Relaxed structures: Lu2Ti2O7

In Lu2Ti2O7, a fraction x of the Lu atoms was replaced by Sc. Every composition used one cell of 11 atoms with 2 of these sites, and the atoms and the lattice relaxed.

Lu2Ti2O7 (C2/m), relaxed in AM05 (SIESTA):
{"group": "C2/m", "cell": {"a": 6.588, "b": 9.243, "c": 5.223, "beta": 100.8}, "sites": [["Lu", "4g", 0, 0.312, 0], ["O", "2c", 0, 0, 0.5], ["O", "4i", 0.0716, 0.5, 0.2753], ["O", "8j", 0.231, 0.1659, 0.2048], ["Ti", "4i", 0.2494, 0, 0.3985]]}

LuScTi2O7 (C2), relaxed in r2SCAN (our DFT code):
{"group": "C2", "cell": {"a": 6.479, "b": 9.051, "c": 5.19, "beta": 100.42}, "sites": [["Lu", "2a", 0, 0.6909, 0], ["O", "2b", 0, 0.9841, 0.5], ["O", "4c", 0.0707, 0.5008, 0.2724], ["O", "4c", 0.2192, 0.1711, 0.2068], ["O", "4c", 0.2412, 0.8335, 0.1977], ["Sc", "2a", 0, 0.314, 0], ["Ti", "4c", 0.2483, 0.5001, 0.6023]]}

LuScTi2O7 (C2), relaxed in AM05 (SIESTA):
{"group": "C2", "cell": {"a": 6.469, "b": 9.06, "c": 5.19, "beta": 100.33}, "sites": [["Lu", "2a", 0, 0.6905, 0], ["O", "2b", 0, 0.9846, 0.5], ["O", "4c", 0.0698, 0.5004, 0.272], ["O", "4c", 0.2189, 0.1714, 0.2061], ["O", "4c", 0.2411, 0.8334, 0.197], ["Sc", "2a", 0, 0.3139, 0], ["Ti", "4c", 0.2477, 0.5002, 0.6032]]}

Sc2Ti2O7 (C2/m), relaxed in AM05 (SIESTA):
{"group": "C2/m", "cell": {"a": 6.358, "b": 8.889, "c": 5.167, "beta": 100.29}, "sites": [["O", "2c", 0, 0, 0.5], ["O", "4i", 0.0676, 0.5, 0.2678], ["O", "8j", 0.2287, 0.1726, 0.1987], ["Sc", "4g", 0, 0.3125, 0], ["Ti", "4i", 0.2452, 0.5, 0.6057]]}
